Orthorhombic Sc6Ru5Ag from first principles

The starting structure is a calculated one from the Alexandria database (agm006132334).

How was it computed?
r2SCAN: meta-GGA DFT (VASP), gave the structure
PBEsol: plane-wave DFT (VASP), relaxed for itself
SevenNet-0: machine-learned potential, relaxed for itself
LDA: all-electron DFT (FLEUR), at the r2SCAN geometry

Computing times, on virtual CPUs of a shared Intel Xeon server
Method | k-points | One run
r2SCAN (VASP) | 7×7×7 | not given
r2SCAN (GPAW) | 7×7×7 | 65 min on 8 CPUs
PBEsol (VASP) | 7×7×7 | not given
LDA (FLEUR) | 7×7×7 | not given
SevenNet-0 | n/a | under 1 s on 1 CPU
One run is the wall time to compute the 12-atom cell from scratch, at fixed geometry with those k-points, plus any analysis of its bands, orbitals and charges, which differs between methods.

The density of states is a broadened average over interpolated bands, and can be 20% or more from the value at the Fermi level itself.

Where are the atoms?
The crystal is orthorhombic (Immm). Its primitive cell in POSCAR format:
Sc6Ru5Ag
1.0
-4.5716 0 0
0 6.485 0
2.2858 -3.2425 -6.8113
Sc Ru Ag
6 5 1
Direct
0 0.2356 0
0 0.7644 0
0.6718 0.9294 0.3436
0.3282 0.0706 0.6564
0.6718 0.4142 0.3436
0.3282 0.5858 0.6564
0.5 0 0
0.833 0.833 0.6661
0.167 0.167 0.3339
0.1636 0.6636 0.3273
0.8364 0.3364 0.6727
0.5 0.5 0

What does the calculation predict?
Formation energy (eV/atom): r2SCAN gives −0.578, PBEsol gives −0.506, SevenNet-0 gives −0.560
Volume per atom (Å³): r2SCAN gives 16.83, PBEsol gives 16.33, SevenNet-0 gives 17.15
Bulk modulus (GPa): PBEsol gives 145, SevenNet-0 gives 141
Density of states within 0.4 eV of E_F (states/eV per atom): r2SCAN gives 0.56, PBEsol gives 0.62, LDA gives 0.65
Shear modulus (GPa): PBEsol gives 60, SevenNet-0 gives 33
Debye temperature from elasticity (K): PBEsol gives 371, SevenNet-0 gives 280

It has no band gap in r2SCAN, and the states at the Fermi level are mainly Ru d and Sc d.

What is known of its stability?
At 0 K, SevenNet-0 finds no imaginary vibration in a supercell of 48 atoms.